Relaxed structures: GeSi4

One point defect at a time was put into GeSi4: Si vacancy (site 2 of 8); Si vacancy (site 4 of 8). The perfect cell has 40 atoms. Its lattice was held, and the atoms relaxed.

GeSi4 (R3m), relaxed in PBEsol (GPAW):
{"group": "R3m", "cell": {"a": 3.88, "c": 47.494}, "sites": [["Ge", "3a", 0, 0, 0.2506], ["Ge", "3a", 0, 0, 0.8494], ["Si", "3a", 0, 0, 0.05], ["Si", "3a", 0, 0, 0.0996], ["Si", "3a", 0, 0, 0.3013], ["Si", "3a", 0, 0, 0.4492], ["Si", "3a", 0, 0, 0.4987], ["Si", "3a", 0, 0, 0.6508], ["Si", "3a", 0, 0, 0.7004], ["Si", "3a", 0, 0, 0.9]]}

A neutral Si vacancy (site 2 of 8) in GeSi4 (R3m), 40-atom cell, relaxed in PBEsol (GPAW):
{"group": "R3m", "cell": {"a": 7.76, "c": 47.494}, "sites": [["Ge", "3a", 0, 0, 0.2496], ["Ge", "3a", 0, 0, 0.8511], ["Ge", "9b", 0.0084, 0.5042, 0.2531], ["Ge", "9b", 0.1684, 0.3367, 0.1815], ["Si", "3a", 0, 0, 0.0487], ["Si", "3a", 0, 0, 0.0987], ["Si", "3a", 0, 0, 0.3007], ["Si", "3a", 0, 0, 0.444], ["Si", "3a", 0, 0, 0.4949], ["Si", "3a", 0, 0, 0.6833], ["Si", "3a", 0, 0, 0.9031], ["Si", "9b", 0.0015, 0.5007, 0.6501], ["Si", "9b", 0.0025, 0.5013, 0.4479], ["Si", "9b", 0.0036, 0.5018, 0.4979], ["Si", "9b", 0.0215, 0.5107, 0.3048], ["Si", "9b", 0.1678, 0.3356, 0.0328], ["Si", "9b", 0.1682, 0.3365, 0.2327], ["Si", "9b", 0.1709, 0.3417, 0.4292], ["Si", "9b", 0.1755, 0.351, 0.3785]]}

A neutral Si vacancy (site 4 of 8) in GeSi4 (R3m), 40-atom cell, relaxed in PBEsol (GPAW):
{"group": "R3m", "cell": {"a": 7.76, "c": 47.494}, "sites": [["Ge", "3a", 0, 0, 0.2531], ["Ge", "3a", 0, 0, 0.8445], ["Ge", "9b", 0.0033, 0.5016, 0.8486], ["Ge", "9b", 0.1684, 0.3368, 0.5834], ["Si", "3a", 0, 0, 0.0664], ["Si", "3a", 0, 0, 0.3054], ["Si", "3a", 0, 0, 0.4485], ["Si", "3a", 0, 0, 0.4983], ["Si", "3a", 0, 0, 0.6505], ["Si", "3a", 0, 0, 0.7005], ["Si", "3a", 0, 0, 0.8968], ["Si", "9b", 0.0023, 0.5011, 0.0498], ["Si", "9b", 0.0036, 0.5018, 0.8998], ["Si", "9b", 0.0087, 0.5043, 0.6535], ["Si", "9b", 0.0179, 0.509, 0.7041], ["Si", "9b", 0.1675, 0.335, 0.4324], ["Si", "9b", 0.1679, 0.3358, 0.6347], ["Si", "9b", 0.1714, 0.3427, 0.828], ["Si", "9b", 0.1778, 0.3556, 0.7776]]}
